Crystal record: Ta3Nb3C2S4 (P-3m1)

This crystal was derived from Ta3Nb3C2N4 (P-3m1; itself made from NbN by substitution) by replacing N by As, then replacing As by S.

Method
We optimised the atoms and lattice with plane-wave r2SCAN in VASP, keeping the symmetry. For comparison we relaxed it with PBEsol (GPAW) and the machine-learned potential MACE-MPA-0.

Computing times, on virtual CPUs of a shared server
Method | k-points | One run
r2SCAN (VASP) | 11×11×2 | not given
r2SCAN (GPAW) | 11×11×2 | 2.9 min on 8 CPUs
PBEsol (GPAW) | 11×11×2 | 1.8 min on 4 CPUs
MACE-MPA-0 | n/a | under 1 s on 1 CPU
One run is the wall time to compute the 12-atom cell from scratch, at fixed geometry with those k-points, plus any analysis of its bands, orbitals and charges, which differs between methods.

A machine-learned potential finds that this structure, once disturbed, distorts and gains at least 128 meV per atom. The density of states is a broadened average over interpolated bands, and can be 20% or more from the value at the Fermi level itself. The formation energy's elemental references include diamond-cubic C and the S8 molecule.

Structure
Trigonal, P-3m1 (No. 164), with a = 3.150 Å, c = 20.118 Å
C 2d (2/3, 1/3, 0.0661)
S 2d (1/3, 2/3, 0.4090), 2c (0, 0, 0.2274)
Nb 2d (1/3, 2/3, 0.1239), 1a (0, 0, 0)
Ta 2d (2/3, 1/3, 0.3135), 1b (0, 0, 1/2)

Properties
Method | Formation energy (eV/atom) | Volume per atom (Å³) | Bulk modulus (GPa) | Density of states within 0.4 eV of E_F (states/eV per atom)
r2SCAN | −0.637 | 14.41 | n/a | 0.65
PBEsol | −0.674 | 13.97 | n/a | 0.66
MACE-MPA-0 | −0.547 | 14.53 | 174 | n/a

It has no band gap in r2SCAN, and the states at the Fermi level are mainly Nb d and Ta d.

Stability
At 0 K, MACE-MPA-0 finds no imaginary vibration in a supercell of 48 atoms.